Relaxed structures: Ni3Sn4

Hydrostatic pressure was applied to Ni3Sn4. The atoms and the lattice relaxed at each pressure.

Ni3Sn4 (C2/m), at 5 GPa, relaxed in r2SCAN (our DFT code):
{"group": "C2/m", "cell": {"a": 12.011, "b": 4.004, "c": 5.142, "beta": 105.43}, "sites": [["Ni", "2a", 0, 0, 0], ["Ni", "4i", 0.2153, 0, 0.3353], ["Sn", "4i", 0.072, 0.5, 0.314], ["Sn", "4i", 0.1716, 0, 0.811]]}

Ni3Sn4 (C2/m), at 5 GPa, relaxed in PBEsol (our DFT code):
{"group": "C2/m", "cell": {"a": 11.95, "b": 3.982, "c": 5.129, "beta": 105.58}, "sites": [["Ni", "2a", 0, 0, 0], ["Ni", "4i", 0.2157, 0, 0.3352], ["Sn", "4i", 0.0717, 0.5, 0.3131], ["Sn", "4i", 0.1708, 0, 0.8099]]}

Ni3Sn4 (C2/m), at 5 GPa, relaxed in LDA (CP2K):
{"group": "C2/m", "cell": {"a": 11.818, "b": 3.947, "c": 5.085, "beta": 105.78}, "sites": [["Ni", "2a", 0, 0, 0], ["Ni", "4i", 0.2144, 0, 0.3377], ["Sn", "4i", 0.0705, 0.5, 0.3147], ["Sn", "4i", 0.1717, 0, 0.8123]]}

Ni3Sn4 (C2/m), at 10 GPa, relaxed in r2SCAN (our DFT code):
{"group": "C2/m", "cell": {"a": 11.874, "b": 3.959, "c": 5.094, "beta": 105.68}, "sites": [["Ni", "2a", 0, 0, 0], ["Ni", "4i", 0.2154, 0, 0.3346], ["Sn", "4i", 0.0715, 0.5, 0.3142], ["Sn", "4i", 0.1711, 0, 0.8098]]}

Ni3Sn4 (C2/m), at 10 GPa, relaxed in PBEsol (our DFT code):
{"group": "C2/m", "cell": {"a": 11.814, "b": 3.938, "c": 5.08, "beta": 105.83}, "sites": [["Ni", "2a", 0, 0, 0], ["Ni", "4i", 0.2156, 0, 0.3346], ["Sn", "4i", 0.0712, 0.5, 0.3135], ["Sn", "4i", 0.1705, 0, 0.8089]]}

Ni3Sn4 (C2/m), at 10 GPa, relaxed in LDA (CP2K):
{"group": "C2/m", "cell": {"a": 11.69, "b": 3.906, "c": 5.039, "beta": 106.0}, "sites": [["Ni", "2a", 0, 0, 0], ["Ni", "4i", 0.2145, 0, 0.3368], ["Sn", "4i", 0.07, 0.5, 0.3151], ["Sn", "4i", 0.1714, 0, 0.8113]]}

Ni3Sn4 (C2/m), at 15 GPa, relaxed in r2SCAN (our DFT code):
{"group": "C2/m", "cell": {"a": 11.756, "b": 3.92, "c": 5.051, "beta": 105.9}, "sites": [["Ni", "2a", 0, 0, 0], ["Ni", "4i", 0.2154, 0, 0.334], ["Sn", "4i", 0.0711, 0.5, 0.3144], ["Sn", "4i", 0.1708, 0, 0.8089]]}

Ni3Sn4 (C2/m), at 15 GPa, relaxed in PBEsol (our DFT code):
{"group": "C2/m", "cell": {"a": 11.698, "b": 3.9, "c": 5.038, "beta": 106.03}, "sites": [["Ni", "2a", 0, 0, 0], ["Ni", "4i", 0.2156, 0, 0.3341], ["Sn", "4i", 0.0708, 0.5, 0.3138], ["Sn", "4i", 0.1702, 0, 0.808]]}

Ni3Sn4 (C2/m), at 15 GPa, relaxed in LDA (CP2K):
{"group": "C2/m", "cell": {"a": 11.58, "b": 3.869, "c": 5.0, "beta": 106.19}, "sites": [["Ni", "2a", 0, 0, 0], ["Ni", "4i", 0.2145, 0, 0.336], ["Sn", "4i", 0.0696, 0.5, 0.3154], ["Sn", "4i", 0.1711, 0, 0.8105]]}

Ni3Sn4 (C2/m), at 20 GPa, relaxed in r2SCAN (our DFT code):
{"group": "C2/m", "cell": {"a": 11.652, "b": 3.886, "c": 5.013, "beta": 106.09}, "sites": [["Ni", "2a", 0, 0, 0], ["Ni", "4i", 0.2154, 0, 0.3336], ["Sn", "4i", 0.0707, 0.5, 0.3146], ["Sn", "4i", 0.1705, 0, 0.8081]]}

Ni3Sn4 (C2/m), at 20 GPa, relaxed in PBEsol (our DFT code):
{"group": "C2/m", "cell": {"a": 11.597, "b": 3.867, "c": 5.001, "beta": 106.21}, "sites": [["Ni", "2a", 0, 0, 0], ["Ni", "4i", 0.2156, 0, 0.3336], ["Sn", "4i", 0.0704, 0.5, 0.314], ["Sn", "4i", 0.1699, 0, 0.8073]]}

Ni3Sn4 (C2/m), at 20 GPa, relaxed in HSE06 (our DFT code):
{"group": "C2/m", "cell": {"a": 11.673, "b": 3.861, "c": 4.993, "beta": 105.85}, "sites": [["Ni", "2a", 0, 0, 0], ["Ni", "4i", 0.2157, 0, 0.333], ["Sn", "4i", 0.0715, 0.5, 0.3142], ["Sn", "4i", 0.17, 0, 0.808]]}

Ni3Sn4 (C2/m), at 20 GPa, relaxed in LDA (CP2K):
{"group": "C2/m", "cell": {"a": 11.483, "b": 3.837, "c": 4.965, "beta": 106.35}, "sites": [["Ni", "2a", 0, 0, 0], ["Ni", "4i", 0.2146, 0, 0.3354], ["Sn", "4i", 0.0692, 0.5, 0.3156], ["Sn", "4i", 0.1709, 0, 0.8098]]}
